Relaxed structures: Cu3Nb2O8

In Cu3Nb2O8, one Cu atom in 6 (site 1 of 2) was replaced by Be, B or Ca. All runs used one cell of 26 atoms, in which the atoms and the lattice relaxed.

Be substituting for Cu (site 1 of 2) in Cu3Nb2O8 (P-1), 1 in 6, spin-polarized, not the ground state, relaxed in r2SCAN:
{"group": "P-1", "cell": {"a": 5.808, "b": 6.749, "c": 8.453, "alpha": 69.99, "beta": 78.12, "gamma": 70.62}, "sites": [["Be", "1a", 0, 0, 0], ["Cu", "1h", 0.5, 0.5, 0.5], ["Cu", "2i", 0.0741, 0.8565, 0.3841], ["Cu", "2i", 0.4163, 0.6599, 0.1076], ["Nb", "2i", 0.0097, 0.4571, 0.2045], ["Nb", "2i", 0.4896, 0.0568, 0.2902], ["O", "2i", 0.0585, 0.7562, 0.1472], ["O", "2i", 0.127, 0.1394, 0.2311], ["O", "2i", 0.1522, 0.5821, 0.5785], ["O", "2i", 0.2329, 0.4562, 0.9417], ["O", "2i", 0.2721, 0.0397, 0.5571], ["O", "2i", 0.322, 0.9258, 0.9163], ["O", "2i", 0.3694, 0.3747, 0.2618], ["O", "2i", 0.4276, 0.7712, 0.3274]]}

Be substituting for Cu (site 1 of 2) in Cu3Nb2O8 (P-1), 1 in 6, spin-polarized, not the ground state, relaxed in PBEsol:
{"group": "P-1", "cell": {"a": 5.786, "b": 6.753, "c": 8.42, "alpha": 69.97, "beta": 77.54, "gamma": 70.3}, "sites": [["Be", "1a", 0, 0, 0], ["Cu", "1h", 0.5, 0.5, 0.5], ["Cu", "2i", 0.0738, 0.8588, 0.3852], ["Cu", "2i", 0.416, 0.6589, 0.1064], ["Nb", "2i", 0.0116, 0.4567, 0.2029], ["Nb", "2i", 0.4891, 0.0565, 0.2911], ["O", "2i", 0.0568, 0.7538, 0.1494], ["O", "2i", 0.1301, 0.1374, 0.2295], ["O", "2i", 0.1547, 0.5855, 0.5777], ["O", "2i", 0.2326, 0.4546, 0.9436], ["O", "2i", 0.273, 0.041, 0.555], ["O", "2i", 0.315, 0.9263, 0.917], ["O", "2i", 0.3696, 0.3735, 0.2623], ["O", "2i", 0.4302, 0.7691, 0.3265]]}

Ca substituting for Cu (site 1 of 2) in Cu3Nb2O8 (P-1), 1 in 6, spin-polarized, not the ground state, relaxed in r2SCAN:
{"group": "P-1", "cell": {"a": 5.794, "b": 6.93, "c": 8.348, "alpha": 72.12, "beta": 81.24, "gamma": 74.05}, "sites": [["Ca", "1a", 0, 0, 0], ["Cu", "1h", 0.5, 0.5, 0.5], ["Cu", "2i", 0.0794, 0.8519, 0.3892], ["Cu", "2i", 0.431, 0.6271, 0.1216], ["Nb", "2i", 0.0133, 0.4323, 0.2136], ["Nb", "2i", 0.4808, 0.0556, 0.2934], ["O", "2i", 0.0831, 0.6954, 0.1891], ["O", "2i", 0.1191, 0.1247, 0.2251], ["O", "2i", 0.1627, 0.598, 0.5803], ["O", "2i", 0.2289, 0.4698, 0.9419], ["O", "2i", 0.2653, 0.0366, 0.5606], ["O", "2i", 0.3712, 0.3543, 0.2797], ["O", "2i", 0.3875, 0.8846, 0.9237], ["O", "2i", 0.4311, 0.7709, 0.334]]}

Ca substituting for Cu (site 1 of 2) in Cu3Nb2O8 (P-1), 1 in 6, spin-polarized, not the ground state, relaxed in PBEsol:
{"group": "P-1", "cell": {"a": 5.772, "b": 6.93, "c": 8.315, "alpha": 71.84, "beta": 80.74, "gamma": 73.94}, "sites": [["Ca", "1a", 0, 0, 0], ["Cu", "1h", 0.5, 0.5, 0.5], ["Cu", "2i", 0.0779, 0.8518, 0.3901], ["Cu", "2i", 0.4315, 0.6271, 0.1198], ["Nb", "2i", 0.0159, 0.4326, 0.2114], ["Nb", "2i", 0.4776, 0.055, 0.2952], ["O", "2i", 0.0817, 0.6963, 0.1909], ["O", "2i", 0.1191, 0.1237, 0.2254], ["O", "2i", 0.1655, 0.5994, 0.581], ["O", "2i", 0.2272, 0.4677, 0.9448], ["O", "2i", 0.267, 0.0384, 0.5586], ["O", "2i", 0.3703, 0.3551, 0.2788], ["O", "2i", 0.3884, 0.8833, 0.9239], ["O", "2i", 0.4318, 0.7693, 0.3331]]}
